Relaxed structures: TiWCP

In TiWCP, one P atom in 7 was replaced by O, Cl or As. All runs used one cell of 28 atoms, in which the atoms and the lattice relaxed.

O substituting for P in TiWCP (R3m), 1 in 7, relaxed in PBEsol:
{"group": "R3", "cell": {"a": 8.263, "c": 17.506}, "sites": [["C", "3a", 0, 0, 0.4291], ["C", "9b", 0.0475, 0.2358, 0.0934], ["C", "9b", 0.1405, 0.7117, 0.429], ["O", "3a", 0, 0, 0.894], ["P", "9b", 0.0465, 0.2351, 0.5948], ["P", "9b", 0.1462, 0.715, 0.9276], ["Ti", "3a", 0, 0, 0.7027], ["Ti", "9b", 0.0457, 0.2388, 0.3687], ["Ti", "9b", 0.1395, 0.7154, 0.7009], ["W", "3a", 0, 0, 0.1598], ["W", "9b", 0.0457, 0.2397, 0.8289], ["W", "9b", 0.1431, 0.7172, 0.1615]]}

Cl substituting for P in TiWCP (R3m), 1 in 7, relaxed in PBEsol:
{"group": "R3", "cell": {"a": 8.308, "c": 17.669}, "sites": [["C", "3a", 0, 0, 0.4249], ["C", "9b", 0.0493, 0.2387, 0.0933], ["C", "9b", 0.1459, 0.7153, 0.4293], ["Cl", "3a", 0, 0, 0.9433], ["P", "9b", 0.0462, 0.2348, 0.592], ["P", "9b", 0.1398, 0.7149, 0.9253], ["Ti", "3a", 0, 0, 0.7027], ["Ti", "9b", 0.0474, 0.2366, 0.365], ["Ti", "9b", 0.1365, 0.7101, 0.7019], ["W", "3a", 0, 0, 0.1616], ["W", "9b", 0.0492, 0.2531, 0.8228], ["W", "9b", 0.1444, 0.7109, 0.1595]]}

As substituting for P in TiWCP (R3m), 1 in 7, relaxed in PBEsol:
{"group": "R3", "cell": {"a": 8.302, "c": 17.66}, "sites": [["As", "3a", 0, 0, 0.6427], ["C", "3a", 0, 0, 0.1452], ["C", "9b", 0.0488, 0.8107, 0.8096], ["C", "9b", 0.1448, 0.4289, 0.1443], ["P", "9b", 0.0477, 0.8068, 0.3124], ["P", "9b", 0.1437, 0.4284, 0.6458], ["Ti", "3a", 0, 0, 0.87], ["Ti", "9b", 0.0476, 0.8075, 0.5362], ["Ti", "9b", 0.1428, 0.429, 0.8714], ["W", "3a", 0, 0, 0.4103], ["W", "9b", 0.0477, 0.8116, 0.0782], ["W", "9b", 0.1377, 0.4225, 0.4127]]}
